Crystal record: La2SbSe (Imma)

La2SbSe was derived from La2SbSe (R-3m) by rearranging the Se and Sb atoms into a pattern of space group Imma.

How was it computed?
The geometry is from PBEsol (VASP, 450 eV cutoff) under symmetry constraints. Single-point runs followed with mTASK (VASP). Values from the machine-learned potential PET-OMat-S follow a separate relaxation.

Computing times, on virtual CPUs of a shared Intel Xeon server
Method | k-points | One run
PBEsol (VASP) | 4×4×4 | 4 min on 12 CPUs
mTASK (VASP) | 4×4×4 | 6.4 min on 8 CPUs
PET-OMat-S | n/a | under 1 s on 1 CPU
One run is the wall time to compute the 16-atom cell from scratch, at fixed geometry with those k-points, plus any analysis of its bands, orbitals and charges, which differs between methods.

mTASK is a more strongly nonlocal form of the meta-GGA TASK, made for the gaps of low-dimensional materials. The density of states is a broadened average over interpolated bands, and can be 20% or more from the value at the Fermi level itself. The k-mesh alone can make changes of about 3% in the density of states, so its trend here is hardly resolved.

Where are the atoms?
data_La2SbSe
_symmetry_space_group_name_H-M 'Imma'
_symmetry_Int_Tables_number 74
_cell_length_a 8.853
_cell_length_b 12.5
_cell_length_c 8.822
_cell_angle_alpha 90
_cell_angle_beta 90
_cell_angle_gamma 90
loop_
_atom_site_label
_atom_site_fract_x
_atom_site_fract_y
_atom_site_fract_z
Se1 0.25 0.25 0.25
Se2 0 0 0
Sb1 0 0 0.5
Sb2 0.25 0.25 0.75
La1 0.25 0.0039 0.25
La2 0 0.25 0.0075
La3 0 0.25 0.4917

What does the calculation predict?
Formation energy (eV/atom): PBEsol gives −1.633, PET-OMat-S gives −1.633
Volume per atom (Å³): PBEsol gives 30.51, PET-OMat-S gives 31.81
Bulk modulus (GPa): PET-OMat-S gives 59
Density of states within 0.4 eV of E_F (states/eV per atom): PBEsol gives 0.45, mTASK gives 0.37

It has no band gap in PBEsol, and the states at the Fermi level are mainly La d and La f.

What is known of its stability?
At 0 K, PET-OMat-S finds no imaginary vibration at the zone centre. In PBEsol another ordering, of space group Fd-3m, lies 10 meV/atom lower.